Relaxed structures: PtPdTe4

One point defect at a time was put into PtPdTe4: Te vacancy (next to 2 Pd and 1 Pt); Pt interstitial. The perfect cell has 24 atoms. Its lattice was held, and the atoms relaxed.

A neutral Te vacancy (next to 2 Pd and 1 Pt) in PtPdTe4 (P2/m), 24-atom cell, relaxed in PBEsol (VASP):
23
Lattice="-5.0952 0 6.9889 5.1236 0 7.0104 -5.1094 8.083 -0.0108" pbc="T T T"
Pd -5.074 8.045 0.004
Te -3.72 5.967 1.205
Te -1.353 4.063 2.271
Te -6.463 8.061 2.26
Pt -0.018 2.021 3.487
Pt -5.097 6.051 3.496
Te -3.746 8.08 4.602
Te -3.817 3.972 4.699
Te -1.339 2.021 5.816
Te -6.413 6.027 5.835
Te -1.304 6.098 5.845
Pd 0.004 4.045 7.01
Pd -5.06 4.08 7.004
Pd -5.106 8.08 6.999
Te -3.846 2.021 8.114
Te 1.372 2.021 8.098
Te -3.706 6.157 8.205
Te -1.331 0.022 9.411
Te -1.331 4.019 9.411
Pt 0.071 2.021 10.444
Pt -5.083 6.073 10.496
Te -3.732 4.044 11.602
Te 1.307 0.07 11.71

A neutral Pt interstitial in PtPdTe4 (P2/m), 24-atom cell, relaxed in PBEsol (VASP):
25
Lattice="-5.0952 0 6.9889 5.1236 0 7.0104 -5.1094 8.083 -0.0108" pbc="T T T"
Te -3.74 6.024 1.183
Te -1.32 0 2.396
Te -1.264 4.026 2.357
Pt 0.109 1.995 3.515
Pt -5 6.088 3.505
Te -3.616 4.058 4.638
Te 1.525 0 4.658
Te -1.148 2.072 5.826
Te -6.258 6.011 5.815
Te -1.275 6.026 5.802
Pd -2.473 0 6.942
Pt 0.278 0 7.021
Pd 5.037 0 7.007
Pd -4.986 4.038 6.992
Pd 0.123 4.045 7.003
Te -3.726 2.059 8.183
Te 1.521 2.054 8.187
Te -3.588 6.029 8.177
Te -1.157 0 9.374
Te -1.25 4.057 9.356
Pt 0.124 2.065 10.49
Pt -4.986 6.018 10.479
Te 1.416 0 11.559
Te -3.602 4.025 11.638
Te -1.261 2.057 12.801
